Orthorhombic MgGa2SnN4 from first principles

The starting structure is that of GaAlN2 (P-4m2), with Al replaced by equal parts of Mg and Sn in one ordered arrangement.

Structure relaxed by r2SCAN in the program VASP. Also run on that structure: the hybrid HSE06 (VASP).

Computing times, on virtual CPUs of a shared Intel Xeon server
Method | k-points | One run
r2SCAN (VASP) | 8×4×6 | 3.5 min on 1 CPU
mBJ (VASP) | 8×4×6 | 3.6 min on 1 CPU
TASK (VASP) | 8×4×6 | 22 min on 1 CPU
HSE06 (VASP) | 5×2×3 | 4.4 min on 4 CPUs
HSE12 (VASP) | 5×2×3 | 3.6 min on 4 CPUs
One run is the wall time to compute the 8-atom cell from scratch, at fixed geometry with those k-points, plus any analysis of its bands, orbitals and charges, which differs between methods.

A mobility here is the drift mobility that phonons alone allow, with no impurities, defects or alloy disorder; a Hall mobility can be 0.6 to 2 times that. It is from the Boltzmann equation at the r2SCAN geometry, with bands fitted to a separate HSE06 run and spin–orbit coupling added. The phonons and couplings are PBEsol's, as the program for them takes no meta-GGA. The phonons are adjusted to match the speeds of sound and zone-centre vibrations of r2SCAN (VASP), and PBEsol's permittivity is lowered by a rule tuned to measured ones. In tests with r2SCAN the mobility was 0.7 to 1.2 times the highest measured one for the purest crystals (Si, Ge, GaAs and InP). Across 33 crystals this ratio was typically 1.3, as it was with PBEsol, and between 0.8 and 5 in four cases out of five. A change of under about 10% can be numerical.

Property | r2SCAN | HSE06
Band gap (eV) | 0.88 | 1.68
Formation energy (eV/atom) | −0.525 | n/a
Volume per atom (Å³) | 12.68 | n/a
Electron mobility at 300 K (mean over directions), in cm²/(V s) | 1401 | n/a

In r2SCAN the gap is nearly direct; the valence edge is mainly N p.

At 0 K, r2SCAN finds no imaginary vibration at the zone centre.

The crystal is orthorhombic (Pmm2). Its primitive cell in extended XYZ format, in Å:
8
Lattice="3.2939 0 0 0 6.6007 0 0 0 4.6673" pbc="T T T"
N 0 0 1.087
N 1.647 4.948 3.578
N 0 3.3 1.095
N 1.647 1.653 3.578
Mg 1.647 3.3 2.293
Ga 0 4.847 4.665
Ga 0 1.754 4.665
Sn 1.647 0 2.375